Relaxed structures: Zn6S5Se

In Zn6S5Se, every Zn atom was replaced by Mg, Cu or Cd. Each began in the structure of Zn6S5Se, and the atoms and the lattice relaxed within its symmetry.

Zn6S5Se (R3m), relaxed in r2SCAN (VASP):
{"group": "R3m", "cell": {"a": 3.842, "c": 56.585}, "sites": [["S", "3a", 0, 0, 0.0418], ["S", "3a", 0, 0, 0.3203], ["S", "3a", 0, 0, 0.4298], ["S", "3a", 0, 0, 0.5989], ["S", "3a", 0, 0, 0.8179], ["Se", "3a", 0, 0, 0.2079], ["Zn", "3a", 0, 0, 0.0004], ["Zn", "3a", 0, 0, 0.1646], ["Zn", "3a", 0, 0, 0.279], ["Zn", "3a", 0, 0, 0.3885], ["Zn", "3a", 0, 0, 0.5577], ["Zn", "3a", 0, 0, 0.7766]]}

Zn6S5Se (R3m), relaxed in PBEsol (Quantum ESPRESSO):
{"group": "R3m", "cell": {"a": 3.814, "c": 56.193}, "sites": [["S", "3a", 0, 0, 0.0418], ["S", "3a", 0, 0, 0.3202], ["S", "3a", 0, 0, 0.4298], ["S", "3a", 0, 0, 0.5989], ["S", "3a", 0, 0, 0.8179], ["Se", "3a", 0, 0, 0.2079], ["Zn", "3a", 0, 0, 0.0004], ["Zn", "3a", 0, 0, 0.1646], ["Zn", "3a", 0, 0, 0.279], ["Zn", "3a", 0, 0, 0.3886], ["Zn", "3a", 0, 0, 0.5578], ["Zn", "3a", 0, 0, 0.7766]]}

Mg6S5Se (R3m), relaxed in PBEsol (Quantum ESPRESSO):
{"group": "R3m", "cell": {"a": 4.035, "c": 58.965}, "sites": [["Mg", "3a", 0, 0, 0.2237], ["Mg", "3a", 0, 0, 0.4422], ["Mg", "3a", 0, 0, 0.6118], ["Mg", "3a", 0, 0, 0.7211], ["Mg", "3a", 0, 0, 0.8355], ["Mg", "3a", 0, 0, 0.9996], ["S", "3a", 0, 0, 0.1821], ["S", "3a", 0, 0, 0.4008], ["S", "3a", 0, 0, 0.5703], ["S", "3a", 0, 0, 0.6795], ["S", "3a", 0, 0, 0.9582], ["Se", "3a", 0, 0, 0.7919]]}

Cu6S5Se (R3m), relaxed in PBEsol (Quantum ESPRESSO):
{"group": "R3m", "cell": {"a": 3.614, "c": 54.843}, "sites": [["Cu", "3a", 0, 0, 0.2235], ["Cu", "3a", 0, 0, 0.4412], ["Cu", "3a", 0, 0, 0.6106], ["Cu", "3a", 0, 0, 0.7201], ["Cu", "3a", 0, 0, 0.8365], ["Cu", "3a", 0, 0, 0.9989], ["S", "3a", 0, 0, 0.1828], ["S", "3a", 0, 0, 0.4012], ["S", "3a", 0, 0, 0.5702], ["S", "3a", 0, 0, 0.6796], ["S", "3a", 0, 0, 0.9583], ["Se", "3a", 0, 0, 0.7936]]}

Cd6S5Se (R3m), relaxed in PBEsol (Quantum ESPRESSO):
{"group": "R3m", "cell": {"a": 4.156, "c": 61.061}, "sites": [["Cd", "3a", 0, 0, 0.2234], ["Cd", "3a", 0, 0, 0.4424], ["Cd", "3a", 0, 0, 0.6116], ["Cd", "3a", 0, 0, 0.7211], ["Cd", "3a", 0, 0, 0.8353], ["Cd", "3a", 0, 0, 0.9996], ["S", "3a", 0, 0, 0.182], ["S", "3a", 0, 0, 0.4011], ["S", "3a", 0, 0, 0.5701], ["S", "3a", 0, 0, 0.6797], ["S", "3a", 0, 0, 0.9582], ["Se", "3a", 0, 0, 0.7922]]}
